Rh2P (Pnma)

This crystal was built from Co2P (Pnma) by replacing Co by Rh.

Method
Structure relaxed by PBEsol in the program VASP. Relaxed separately: the machine-learned potential PET-OMat-S.

Computing times, on virtual CPUs of a shared server
Method | k-points | One run
PBEsol (VASP) | 6×9×5 | not given
r2SCAN (Quantum ESPRESSO) | 6×9×5 | 5.4 min on 16 CPUs
PET-OMat-S | n/a | under 1 s on 1 CPU
One run is the wall time to compute the 12-atom cell from scratch, at fixed geometry with those k-points, plus any analysis of its bands, orbitals and charges, which differs between methods.

The density of states is a broadened average over interpolated bands, and can be 20% or more from the value at the Fermi level itself. The orbitals' densities at the program's own Fermi level add up to more than the PBEsol density of states. Two such values in three are over 10% too low, and some by half. The formation energy's elemental references include orthorhombic P.

Structure
data_Rh2P
_symmetry_space_group_name_H-M 'Pnma'
_symmetry_Int_Tables_number 62
_cell_length_a 5.799
_cell_length_b 3.821
_cell_length_c 7.026
_cell_angle_alpha 90
_cell_angle_beta 90
_cell_angle_gamma 90
loop_
_atom_site_label
_atom_site_fract_x
_atom_site_fract_y
_atom_site_fract_z
P1 0.2449 0.75 0.386
Rh1 0.4719 0.25 0.1628
Rh2 0.1413 0.75 0.0744

Properties
Property | PBEsol | PET-OMat-S
Formation energy (eV/atom) | −0.685 | −0.627
Volume per atom (Å³) | 12.97 | 13.50
Density of states within 0.4 eV of E_F (states/eV per atom) | 0.64 | n/a

It has no band gap in PBEsol, and the states at the Fermi level are mainly Rh d.

Stability
At 0 K, PET-OMat-S finds it unstable against strain.